Relaxed structures: Ag5Al4

Films of Ag5Al4 were cut with (100) or (110) faces. Each has the bulk's composition, and bare surfaces. Indices refer to the conventional cell of the ordered crystal (I4/mmm). On the cubic axes of the simpler crystal in which Al and Ag aren't told apart, (100) is of the type {110} and (110) is of the type {100}. The in-plane lattice was held at the bulk's, and all atoms relaxed.

Ag5Al4 (I4/mmm), relaxed in r2SCAN+rVV10 (our DFT code):
{"group": "I4/mmm", "cell": {"a": 8.71, "c": 3.844}, "sites": [["Ag", "2a", 0, 0, 0], ["Ag", "8i", 0, 0.3255, 0], ["Al", "8h", 0.1652, 0.1652, 0.5]]}

The (100) surface of Ag5Al4 (I4/mmm), 8.7 Å film, relaxed in r2SCAN (our DFT code):
18
Lattice="8.7511 0 0 0 3.8562 0 0 0 20.3713" pbc="T T F"
Ag 0 0 6.487
Al 2.936 0 6.586
Al 5.815 0 6.586
Ag 1.553 1.928 7.905
Ag 7.198 1.928 7.905
Ag 4.376 1.928 7.958
Ag 0 0 9.457
Al 2.93 0 9.466
Al 5.821 0 9.466
Al 1.446 1.928 10.905
Ag 4.376 1.928 10.914
Al 7.306 1.928 10.905
Ag 0 0 12.413
Ag 2.823 0 12.467
Ag 5.928 0 12.467
Al 1.439 1.928 13.786
Al 7.312 1.928 13.786
Ag 4.376 1.928 13.884

The (100) surface of Ag5Al4 (I4/mmm), 8.7 Å film, relaxed in PBEsol (VASP):
18
Lattice="8.7416 0 0 0 3.8011 0 0 0 20.3713" pbc="T T F"
Ag 0 0 6.534
Al 2.89 0 6.562
Al 5.852 0 6.562
Ag 1.549 1.901 7.941
Ag 4.371 1.901 7.939
Ag 7.192 1.901 7.941
Al 2.933 0 9.448
Al 5.808 0 9.448
Ag 0 0 9.471
Al 1.438 1.901 10.923
Ag 4.371 1.901 10.901
Al 7.304 1.901 10.923
Ag 0 0 12.432
Ag 2.821 0 12.43
Ag 5.92 0 12.43
Al 1.481 1.901 13.809
Ag 4.371 1.901 13.837
Al 7.26 1.901 13.809

The (100) surface of Ag5Al4 (I4/mmm), 8.7 Å film, relaxed in r2SCAN+rVV10 (our DFT code):
18
Lattice="8.7103 0 0 0 3.844 0 0 0 20.3713" pbc="T T F"
Ag 0 0 6.501
Al 2.912 0 6.58
Al 5.799 0 6.58
Ag 1.54 1.922 7.924
Ag 7.17 1.922 7.924
Ag 4.355 1.922 7.962
Ag 0 0 9.464
Al 2.915 0 9.461
Al 5.795 0 9.461
Al 1.44 1.922 10.91
Ag 4.355 1.922 10.907
Al 7.271 1.922 10.91
Ag 0 0 12.41
Ag 2.815 0 12.447
Ag 5.895 0 12.447
Al 1.443 1.922 13.791
Al 7.267 1.922 13.791
Ag 4.355 1.922 13.87

The (110) surface of Ag5Al4 (I4/mmm), 12.3 Å film, relaxed in r2SCAN (our DFT code):
18
Lattice="6.4814 0.0072 0 -1.1513 3.6804 0 0 0 23.2095" pbc="T T F"
Al 0 0 6.454
Ag 3.982 1.246 6.557
Ag 1.349 2.442 6.557
Al 1.936 0.606 8.512
Al 3.394 3.082 8.512
Ag -0.576 1.84 8.562
Al 0 0 10.549
Ag 3.978 1.244 10.535
Ag 1.352 2.443 10.535
Ag 1.928 0.603 12.674
Al -0.576 1.84 12.66
Ag 3.402 3.084 12.674
Ag 0 0 14.647
Al 3.97 1.242 14.698
Al 1.36 2.446 14.698
Ag 1.924 0.602 16.653
Ag 3.406 3.086 16.653
Al -0.576 1.84 16.755

The (110) surface of Ag5Al4 (I4/mmm), 12.3 Å film, relaxed in PBEsol (VASP):
18
Lattice="6.4667 0.0315 0 -1.1348 3.6278 0 0 0 23.2095" pbc="T T F"
Al 0 0 6.421
Ag 3.971 1.242 6.576
Ag 1.361 2.417 6.576
Al 1.924 0.602 8.521
Al 3.408 3.057 8.521
Ag -0.567 1.814 8.568
Ag 3.97 1.242 10.539
Ag 1.362 2.418 10.539
Al 0 0 10.56
Ag 1.93 0.604 12.67
Al -0.567 1.814 12.65
Ag 3.402 3.056 12.67
Ag 0 0 14.641
Al 3.975 1.244 14.688
Al 1.357 2.416 14.688
Ag 1.928 0.603 16.633
Ag 3.403 3.056 16.633
Al -0.567 1.814 16.788

The (110) surface of Ag5Al4 (I4/mmm), 12.3 Å film, relaxed in r2SCAN+rVV10 (our DFT code):
18
Lattice="6.452 0.0045 0 -1.1476 3.6687 0 0 0 23.2095" pbc="T T F"
Al 0 0 6.453
Ag 3.961 1.239 6.571
Ag 1.343 2.434 6.571
Al 1.926 0.602 8.522
Al 3.378 3.071 8.522
Ag -0.574 1.834 8.572
Ag 3.958 1.238 10.541
Ag 1.347 2.435 10.541
Al 0 0 10.555
Ag 1.921 0.601 12.668
Al -0.574 1.834 12.655
Ag 3.384 3.072 12.668
Ag 0 0 14.637
Al 3.952 1.236 14.687
Al 1.352 2.437 14.687
Ag 1.917 0.6 16.638
Ag 3.387 3.073 16.638
Al -0.574 1.834 16.756
